Relaxed structures: MgTiNi4

One point defect at a time was put into MgTiNi4: Mg vacancy; Ni-on-Ti antisite. The perfect cell has 24 atoms. Its lattice was held, and the atoms relaxed.

A neutral Mg vacancy in MgTiNi4 (F-43m), 24-atom cell, relaxed in r2SCAN:
{"group": "P-43m", "cell": {"a": 6.671}, "sites": [["Mg", "3c", 0, 0.5, 0.5], ["Ni", "4e", 0.3753, 0.3753, 0.3753], ["Ni", "12i", 0.1259, 0.1259, 0.3752], ["Ti", "4e", 0.2292, 0.2292, 0.7708]]}

A neutral Mg vacancy in MgTiNi4 (F-43m), 24-atom cell, relaxed in PBEsol:
{"group": "P-43m", "cell": {"a": 6.651}, "sites": [["Mg", "3c", 0, 0.5, 0.5], ["Ni", "4e", 0.3752, 0.3752, 0.3752], ["Ni", "12i", 0.1257, 0.1257, 0.3749], ["Ti", "4e", 0.2294, 0.2294, 0.7706]]}

A neutral Ni-on-Ti antisite in MgTiNi4 (F-43m), 24-atom cell, relaxed in r2SCAN:
{"group": "P-43m", "cell": {"a": 6.671}, "sites": [["Mg", "4e", 0.2621, 0.2621, 0.7379], ["Ni", "1b", 0.5, 0.5, 0.5], ["Ni", "4e", 0.124, 0.124, 0.124], ["Ni", "12i", 0.1223, 0.3731, 0.3731], ["Ti", "3d", 0, 0, 0.5]]}

A neutral Ni-on-Ti antisite in MgTiNi4 (F-43m), 24-atom cell, relaxed in PBEsol:
{"group": "P-43m", "cell": {"a": 6.651}, "sites": [["Mg", "4e", 0.2615, 0.2615, 0.7385], ["Ni", "1b", 0.5, 0.5, 0.5], ["Ni", "4e", 0.1241, 0.1241, 0.1241], ["Ni", "12i", 0.1224, 0.3732, 0.3732], ["Ti", "3d", 0, 0, 0.5]]}
